Relaxed structures: PbSn2HgTe4

The Sn and Pb atoms of PbSn2HgTe4 were arranged in different patterns on the sites that they share. All patterns used one cell of 16 atoms with 6 of these sites, and the atoms and the lattice relaxed.

PbSn2HgTe4 (Cmmm), relaxed in PBEsol (VASP):
{"group": "Cmmm", "cell": {"a": 8.797, "b": 12.54, "c": 4.433}, "sites": [["Hg", "2d", 0, 0, 0.5], ["Pb", "2c", 0, 0.5, 0.5], ["Sn", "4e", 0.25, 0.25, 0], ["Te", "4g", 0.2386, 0, 0], ["Te", "4j", 0, 0.2456, 0.5]]}

PbSn2HgTe4 (Imma), Imma order with 62% unlike pairs, relaxed in PBEsol (VASP):
{"group": "Imma", "cell": {"a": 8.886, "b": 12.566, "c": 8.792}, "sites": [["Hg", "4d", 0.25, 0.25, 0.75], ["Pb", "4a", 0, 0, 0], ["Sn", "4b", 0, 0, 0.5], ["Sn", "4c", 0.25, 0.25, 0.25], ["Te", "4e", 0, 0.25, 0.5033], ["Te", "4e", 0, 0.25, 0.996], ["Te", "8g", 0.25, 0.0003, 0.75]]}

PbSn2HgTe4 (Imma), Imma order with 46% unlike pairs, relaxed in r2SCAN (VASP):
{"group": "Imma", "cell": {"a": 8.898, "b": 8.995, "c": 12.762}, "sites": [["Hg", "4a", 0, 0, 0], ["Pb", "4c", 0.25, 0.25, 0.25], ["Sn", "4b", 0, 0, 0.5], ["Sn", "4d", 0.25, 0.25, 0.75], ["Te", "8h", 0, 0.0058, 0.7482], ["Te", "8i", 0.248, 0.25, 0.9973]]}

PbSn2HgTe4 (Imma), Imma order with 46% unlike pairs, relaxed in PBEsol (VASP):
{"group": "Imma", "cell": {"a": 8.783, "b": 8.893, "c": 12.551}, "sites": [["Hg", "4a", 0, 0, 0], ["Pb", "4c", 0.25, 0.25, 0.25], ["Sn", "4b", 0, 0, 0.5], ["Sn", "4d", 0.25, 0.25, 0.75], ["Te", "8h", 0, 0.0058, 0.7505], ["Te", "8i", 0.2466, 0.25, 0.9973]]}
